Relaxed structures: MoAl5

One point defect at a time was put into MoAl5: Al vacancy (next to 10 Al and 2 Mo); Mo-on-Al antisite (next to 10 Al and 2 Mo). The perfect cell has 48 atoms. Its lattice was held, and the atoms relaxed.

A neutral Al vacancy (next to 10 Al and 2 Mo) in MoAl5 (R-3c), 48-atom cell, relaxed in PBE:
{"group": "C2", "cell": {"a": 17.146, "b": 9.9, "c": 10.467, "beta": 123.1}, "sites": [["Al", "2a", 0, 0.5831, 0], ["Al", "2b", 0, 0.423, 0.5], ["Al", "2b", 0, 0.9203, 0.5], ["Al", "4c", 0.074, 0.2341, 0.2252], ["Al", "4c", 0.0789, 0.2511, 0.7412], ["Al", "4c", 0.0799, 0.7513, 0.2425], ["Al", "4c", 0.0811, 0.7495, 0.7418], ["Al", "4c", 0.0826, 0.845, 0.9991], ["Al", "4c", 0.0848, 0.3418, 0.0002], ["Al", "4c", 0.0859, 0.6638, 0.5005], ["Al", "4c", 0.0862, 0.1641, 0.5013], ["Al", "4c", 0.1498, 0.0905, 0.9984], ["Al", "4c", 0.1635, 0.4113, 0.4968], ["Al", "4c", 0.1636, 0.5884, 0.9991], ["Al", "4c", 0.1651, 0.9989, 0.2569], ["Al", "4c", 0.1654, 0.9136, 0.5046], ["Al", "4c", 0.1681, 0.4988, 0.2575], ["Al", "4c", 0.17, 0.0014, 0.7641], ["Al", "4c", 0.1741, 0.5013, 0.7625], ["Al", "4c", 0.2487, 0.3268, 0.9987], ["Al", "4c", 0.2499, 0.1706, 0.4994], ["Mo", "4c", 0.0002, 0.502, 0.7488], ["Mo", "4c", 0.0009, 0.9961, 0.2594], ["Mo", "4c", 0.2486, 0.2487, 0.2491], ["Mo", "4c", 0.2496, 0.7496, 0.2504]]}

A neutral Al vacancy (next to 10 Al and 2 Mo) in MoAl5 (R-3c), 48-atom cell, relaxed in r2SCAN+rVV10:
{"group": "C2", "cell": {"a": 16.95, "b": 9.786, "c": 10.401, "beta": 122.9}, "sites": [["Al", "2a", 0, 0.4216, 0], ["Al", "2a", 0, 0.9192, 0], ["Al", "2b", 0, 0.5836, 0.5], ["Al", "4c", 0.075, 0.2368, 0.7284], ["Al", "4c", 0.0795, 0.2506, 0.2423], ["Al", "4c", 0.0802, 0.7514, 0.7429], ["Al", "4c", 0.0813, 0.7494, 0.2425], ["Al", "4c", 0.0823, 0.8441, 0.4987], ["Al", "4c", 0.0843, 0.3396, 0.5003], ["Al", "4c", 0.0851, 0.6647, 0.0001], ["Al", "4c", 0.0855, 0.1645, 0.0012], ["Al", "4c", 0.153, 0.0888, 0.4984], ["Al", "4c", 0.1642, 0.4122, 0.9974], ["Al", "4c", 0.1642, 0.5875, 0.4991], ["Al", "4c", 0.1648, 0.9998, 0.7552], ["Al", "4c", 0.1657, 0.9141, 0.0036], ["Al", "4c", 0.1679, 0.4989, 0.7567], ["Al", "4c", 0.1697, 0.0009, 0.2618], ["Al", "4c", 0.1729, 0.5011, 0.2607], ["Al", "4c", 0.249, 0.3286, 0.4991], ["Al", "4c", 0.2498, 0.1695, 0.9994], ["Mo", "4c", 0.0002, 0.5017, 0.2489], ["Mo", "4c", 0.0006, 0.9964, 0.7588], ["Mo", "4c", 0.2489, 0.249, 0.7493], ["Mo", "4c", 0.2496, 0.7498, 0.7503]]}

A neutral Mo-on-Al antisite (next to 10 Al and 2 Mo) in MoAl5 (R-3c), 48-atom cell, relaxed in PBE:
{"group": "C2", "cell": {"a": 17.146, "b": 9.9, "c": 10.467, "beta": 123.1}, "sites": [["Al", "2a", 0, 0.5789, 0], ["Al", "2b", 0, 0.4251, 0.5], ["Al", "2b", 0, 0.9221, 0.5], ["Al", "4c", 0.0778, 0.2485, 0.2446], ["Al", "4c", 0.0807, 0.7472, 0.2436], ["Al", "4c", 0.0809, 0.7511, 0.7433], ["Al", "4c", 0.0811, 0.2515, 0.7383], ["Al", "4c", 0.0818, 0.8448, 0.9993], ["Al", "4c", 0.0829, 0.3329, 0.9948], ["Al", "4c", 0.0863, 0.6648, 0.5011], ["Al", "4c", 0.0866, 0.1626, 0.5017], ["Al", "4c", 0.1579, 0.0868, 0.9945], ["Al", "4c", 0.162, 0.0003, 0.2503], ["Al", "4c", 0.1621, 0.5866, 0.9993], ["Al", "4c", 0.1652, 0.4135, 0.5022], ["Al", "4c", 0.1656, 0.9121, 0.5017], ["Al", "4c", 0.1675, 0.4968, 0.2572], ["Al", "4c", 0.1703, 0.9985, 0.7603], ["Al", "4c", 0.173, 0.5012, 0.7611], ["Al", "4c", 0.2484, 0.1694, 0.4988], ["Al", "4c", 0.2498, 0.3263, 0.9985], ["Mo", "2a", 0, 0.0938, 0], ["Mo", "4c", 0.0003, 0.9972, 0.2621], ["Mo", "4c", 0.001, 0.5011, 0.7478], ["Mo", "4c", 0.2474, 0.2482, 0.2472], ["Mo", "4c", 0.2481, 0.7487, 0.2492]]}
